Monoclinic Ir4PdPtNi2Si8 from first principles

This crystal was modelled from Ir2PtNiSi4 (Pm; itself made from PtSi by substitution) by replacing 50% of the Pt by Pd in an ordered pattern.

Method
We optimised the atoms and lattice with plane-wave PBE in VASP, keeping the symmetry. For comparison we relaxed it with the machine-learned potential SevenNet-l3i5.

Computing times, on virtual CPUs of a shared server
Method | k-points | One run
PBE (VASP) | 6×6×6 | 3.6 min on 8 CPUs
LAK (VASP) | 6×6×6 | 8.7 min on 16 CPUs
SevenNet-l3i5 | n/a | under 1 s on 1 CPU
One run is the wall time to compute the 16-atom cell from scratch, at fixed geometry with those k-points, plus any analysis of its bands, orbitals and charges, which differs between methods.

The density of states is a broadened average over interpolated bands, and can be 20% or more from the value at the Fermi level itself. The properties listed below are for a state with no moment on Ni.

Structure
The crystal is monoclinic (Cm). Its primitive cell in extended XYZ format, in Å:
16
Lattice="0.022 -3.4551 5.4384 -0.022 -3.4551 -5.4384 6.0384 3.4551 0.0072" pbc="T T T"
Si 5.578 -0.01 1.809
Si 5.556 0.01 -3.629
Si 0.443 -5.183 -1.771
Si 0.47 -1.728 -1.76
Si 3.46 -3.47 -1.009
Si 3.46 0.015 -1.009
Si 2.538 -1.728 0.995
Si 2.545 -1.728 -4.408
Ni 4.237 -1.728 2.737
Ni 4.221 -1.728 -2.724
Ir 1.853 -3.466 -2.743
Ir 1.875 -3.444 2.695
Ir 1.188 0.02 -0.012
Ir 1.188 -3.476 -0.012
Pd 4.847 1.728 0.016
Pt 4.806 -1.728 0.004

Properties
Property | PBE | SevenNet-l3i5
Formation energy (eV/atom) | −0.636 | −0.626
Volume per atom (Å³) | 14.18 | 14.18
Bulk modulus (GPa) | n/a | 163
Density of states within 0.4 eV of E_F (states/eV per atom) | 0.26 | n/a

It has no band gap in PBE.

Stability
At 0 K, SevenNet-l3i5 finds no imaginary vibration at the zone centre.